Relaxed structures: Ba3MnNb2O9

One point defect at a time was put into Ba3MnNb2O9: O vacancy (next to 2 Nb); O vacancy (next to 1 Mn and 1 Nb); Nb vacancy. The perfect cell has 30 atoms. Its lattice was held, and the atoms relaxed.

Ba3MnNb2O9 (P-3m1), spin-polarized, relaxed in r2SCAN:
{"group": "P-3m1", "cell": {"a": 5.824, "c": 7.16}, "sites": [["Ba", "1a", 0, 0, 0], ["Ba", "2d", "1/3", "2/3", 0.3339], ["Mn", "1b", 0, 0, 0.5], ["Nb", "2d", "1/3", "2/3", 0.8247], ["O", "3e", 0, 0.5, 0], ["O", "6i", 0.1735, 0.347, 0.6785]]}

Ba3MnNb2O9 (P-3m1), spin-polarized, relaxed in PBEsol:
{"group": "P-3m1", "cell": {"a": 5.778, "c": 7.106}, "sites": [["Ba", "1a", 0, 0, 0], ["Ba", "2d", "1/3", "2/3", 0.3344], ["Mn", "1b", 0, 0, 0.5], ["Nb", "2d", "1/3", "2/3", 0.8246], ["O", "3e", 0, 0.5, 0], ["O", "6i", 0.1722, 0.3444, 0.6774]]}

Ba3MnNb2O9 (P-3m1), spin-polarized, relaxed in r2SCAN+rVV10:
{"group": "P-3m1", "cell": {"a": 5.803, "c": 7.135}, "sites": [["Ba", "1a", 0, 0, 0], ["Ba", "2d", "1/3", "2/3", 0.3345], ["Mn", "1b", 0, 0, 0.5], ["Nb", "2d", "1/3", "2/3", 0.8248], ["O", "3e", 0, 0.5, 0], ["O", "6i", 0.1731, 0.3461, 0.6781]]}

A neutral O vacancy (next to 2 Nb) in Ba3MnNb2O9 (P-3m1), 30-atom cell, spin-polarized, relaxed in r2SCAN:
{"group": "C2/m", "cell": {"a": 10.088, "b": 5.824, "c": 14.32, "beta": 90.0}, "sites": [["Ba", "2a", 0, 0, 0], ["Ba", "2c", 0, 0, 0.5], ["Ba", "4i", 0.1649, 0.5, 0.8291], ["Ba", "4i", 0.1675, 0.5, 0.3361], ["Mn", "4i", 0.0032, 0, 0.2532], ["Nb", "4i", 0.1655, 0.5, 0.5866], ["Nb", "4i", 0.1751, 0.5, 0.091], ["O", "2d", 0, 0.5, 0.5], ["O", "4e", 0.25, 0.25, 0], ["O", "4f", 0.25, 0.25, 0.5], ["O", "4i", 0.1676, 0, 0.8378], ["O", "4i", 0.1744, 0, 0.3362], ["O", "8j", 0.0816, 0.2642, 0.1558], ["O", "8j", 0.0854, 0.2594, 0.6613]]}

A neutral O vacancy (next to 2 Nb) in Ba3MnNb2O9 (P-3m1), 30-atom cell, spin-polarized, relaxed in PBEsol:
{"group": "C2/m", "cell": {"a": 10.009, "b": 5.778, "c": 14.212, "beta": 90.0}, "sites": [["Ba", "2a", 0, 0, 0], ["Ba", "2c", 0, 0, 0.5], ["Ba", "4i", 0.1646, 0.5, 0.8289], ["Ba", "4i", 0.1676, 0.5, 0.3356], ["Mn", "4i", 0.0036, 0, 0.2536], ["Nb", "4i", 0.1656, 0.5, 0.5867], ["Nb", "4i", 0.1744, 0.5, 0.0909], ["O", "2d", 0, 0.5, 0.5], ["O", "4e", 0.25, 0.25, 0], ["O", "4f", 0.25, 0.25, 0.5], ["O", "4i", 0.1688, 0, 0.8353], ["O", "4i", 0.1734, 0, 0.3353], ["O", "8j", 0.0788, 0.262, 0.1555], ["O", "8j", 0.0844, 0.2576, 0.6621]]}

A neutral O vacancy (next to 2 Nb) in Ba3MnNb2O9 (P-3m1), 30-atom cell, spin-polarized, relaxed in r2SCAN+rVV10:
{"group": "C2/m", "cell": {"a": 10.051, "b": 5.803, "c": 14.27, "beta": 90.0}, "sites": [["Ba", "2a", 0, 0, 0], ["Ba", "2c", 0, 0, 0.5], ["Ba", "4i", 0.1655, 0.5, 0.829], ["Ba", "4i", 0.1673, 0.5, 0.3356], ["Mn", "4i", 0.003, 0, 0.253], ["Nb", "4i", 0.1656, 0.5, 0.5866], ["Nb", "4i", 0.1743, 0.5, 0.0908], ["O", "2d", 0, 0.5, 0.5], ["O", "4e", 0.25, 0.25, 0], ["O", "4f", 0.25, 0.25, 0.5], ["O", "4i", 0.1681, 0, 0.8375], ["O", "4i", 0.174, 0, 0.336], ["O", "8j", 0.0806, 0.2634, 0.1559], ["O", "8j", 0.0853, 0.2588, 0.6616]]}

A neutral O vacancy (next to 1 Mn and 1 Nb) in Ba3MnNb2O9 (P-3m1), 30-atom cell, spin-polarized, relaxed in r2SCAN:
29
Lattice="5.8242 0 0 -2.9121 5.0439 0 0 0 14.3195" pbc="T T T"
O 2.895 0.012 0.008
O 1.444 2.529 0.045
O 4.349 2.53 0.008
Nb 2.906 1.685 1.246
O 4.328 0.864 2.287
O 1.53 0.851 2.371
O 2.94 3.293 2.371
Ba 0.01 3.357 2.364
Mn 5.779 0.026 3.511
Ba 2.935 1.668 4.719
O -0.066 1.79 4.803
O 1.329 4.206 4.803
Nb 0.091 3.31 5.993
O 2.868 0.012 7.087
O 4.336 2.554 7.087
O 1.426 2.539 7.176
Ba -2.891 5.032 7.217
Nb 2.941 1.664 8.41
O 4.352 0.85 9.423
O 1.537 0.856 9.451
O 2.939 3.285 9.451
Ba 0.01 3.357 9.631
Mn -2.902 5.038 10.764
Ba 2.911 1.682 11.94
O 0.007 1.746 12.022
O -1.395 4.168 12.009
O 1.404 4.165 12.022
Nb -0.009 3.368 13.09
Ba 5.82 0.003 14.313

A neutral O vacancy (next to 1 Mn and 1 Nb) in Ba3MnNb2O9 (P-3m1), 30-atom cell, spin-polarized, relaxed in PBEsol:
29
Lattice="5.7785 0 0 -2.8892 5.0043 0 0 0 14.2124" pbc="T T T"
O 2.872 0.012 0.009
O 1.434 2.508 0.046
O 4.315 2.511 0.009
Nb 2.884 1.671 1.244
O 4.318 0.843 2.276
O 1.515 0.834 2.374
Ba 0.009 3.331 2.355
O 2.924 3.276 2.374
Mn 5.742 0.021 3.479
Ba 2.915 1.653 4.674
O -0.076 1.777 4.753
O 1.312 4.182 4.753
Nb 0.09 3.284 5.943
O 2.821 0.026 7.015
O 4.277 2.548 7.015
O 1.396 2.53 7.129
Ba -2.861 4.988 7.162
Nb 2.927 1.646 8.353
O 4.333 0.834 9.348
O 1.511 0.848 9.379
O 2.91 3.272 9.379
Ba 0.019 3.325 9.579
Mn -2.868 4.992 10.699
O 0.008 1.718 11.922
Ba 2.891 1.667 11.859
O -1.39 4.139 11.903
O 1.405 4.138 11.922
Nb -0.006 3.339 12.999
Ba 5.775 0.002 14.209

A neutral O vacancy (next to 1 Mn and 1 Nb) in Ba3MnNb2O9 (P-3m1), 30-atom cell, spin-polarized, relaxed in r2SCAN+rVV10:
29
Lattice="5.8032 0 0 -2.9016 5.0257 0 0 0 14.2695" pbc="T T T"
O 2.887 0.011 0.009
O 1.442 2.518 0.046
O 4.336 2.52 0.009
Nb 2.899 1.677 1.244
O 4.321 0.856 2.281
O 1.526 0.843 2.368
Ba 0.012 3.343 2.36
O 2.934 3.283 2.368
Mn 5.763 0.023 3.511
Ba 2.92 1.665 4.703
O -0.063 1.776 4.783
O 1.332 4.193 4.783
Nb 0.083 3.302 5.968
O 2.854 0.015 7.061
O 4.315 2.547 7.061
O 1.418 2.532 7.15
Ba -2.888 5.018 7.187
Nb 2.925 1.662 8.379
O 4.336 0.847 9.393
O 1.523 0.852 9.422
O 2.925 3.28 9.422
Ba 0.008 3.346 9.594
Mn -2.893 5.021 10.72
Ba 2.901 1.675 11.891
O 0.008 1.734 11.978
O -1.392 4.154 11.965
O 1.404 4.151 11.978
Nb -0.007 3.355 13.043
Ba 5.801 0.001 14.264

A neutral Nb vacancy in Ba3MnNb2O9 (P-3m1), 30-atom cell, spin-polarized, relaxed in r2SCAN:
29
Lattice="5.8242 0 0 -2.9121 5.0439 0 0 0 14.3195" pbc="T T T"
Nb 2.912 1.681 1.244
O 1.487 0.859 2.238
O 4.337 0.859 2.238
O 2.912 3.327 2.238
Ba 0 3.363 2.466
Mn 0 0 3.62
O 0 1.484 4.454
O -1.627 4.302 4.454
O 1.627 4.302 4.454
Ba 2.912 1.681 4.912
Ba 0 0 7.119
O 2.912 0.112 7.406
O 1.553 2.466 7.406
O 4.271 2.466 7.406
Nb 2.912 1.681 8.375
Ba 0 3.363 9.46
O 1.365 0.788 9.756
O 4.459 0.788 9.756
O 2.912 3.467 9.756
Mn 0 0 10.721
Ba 2.912 1.681 11.924
O 0 1.696 11.992
O -1.443 4.196 11.992
O 1.443 4.196 11.992
Nb 0 3.363 13.041
Ba 0 0 14.297
O -1.447 2.527 14.27
O 1.447 2.527 14.27
O 0 5.034 14.27

A neutral Nb vacancy in Ba3MnNb2O9 (P-3m1), 30-atom cell, spin-polarized, relaxed in PBEsol:
29
Lattice="5.7785 0 0 -2.8892 5.0043 0 0 0 14.2124" pbc="T T T"
Nb 2.889 1.668 1.238
O 1.465 0.846 2.23
O 4.314 0.846 2.23
O 2.889 3.313 2.23
Ba 0 3.336 2.464
Mn 0 0 3.595
O 0 1.483 4.428
O -1.605 4.263 4.428
O 1.605 4.263 4.428
Ba 2.889 1.668 4.889
Ba 0 0 7.058
O 2.889 0.099 7.34
O 1.531 2.453 7.34
O 4.248 2.453 7.34
Nb 2.889 1.668 8.321
Ba 0 3.336 9.371
O 1.362 0.786 9.68
O 4.417 0.786 9.68
O 2.889 3.432 9.68
Mn 0 0 10.65
Ba 2.889 1.668 11.829
O 0 1.671 11.893
O -1.442 4.169 11.893
O 1.442 4.169 11.893
Nb 0 3.336 12.94
Ba 0 0 14.195
O -1.438 2.506 14.162
O 1.438 2.506 14.162
O 0 4.997 14.162

A neutral Nb vacancy in Ba3MnNb2O9 (P-3m1), 30-atom cell, spin-polarized, relaxed in r2SCAN+rVV10:
29
Lattice="5.8032 0 0 -2.9016 5.0257 0 0 0 14.2695" pbc="T T T"
Nb 2.902 1.675 1.245
O 1.477 0.853 2.239
O 4.326 0.853 2.239
O 2.902 3.32 2.239
Ba 0 3.35 2.465
Mn 0 0 3.61
O 0 1.483 4.449
O -1.617 4.284 4.449
O 1.617 4.284 4.449
Ba 2.902 1.675 4.899
Ba 0 0 7.082
O 2.902 0.106 7.368
O 1.542 2.46 7.368
O 4.261 2.46 7.368
Nb 2.902 1.675 8.341
Ba 0 3.35 9.419
O 1.364 0.787 9.718
O 4.44 0.787 9.718
O 2.902 3.451 9.718
Mn 0 0 10.684
O 0 1.685 11.947
Ba 2.902 1.675 11.878
O -1.442 4.183 11.947
O 1.442 4.183 11.947
Nb 0 3.35 12.995
O -1.443 2.517 14.223
O 1.443 2.517 14.223
O 0 5.017 14.223
Ba 0 0 14.25
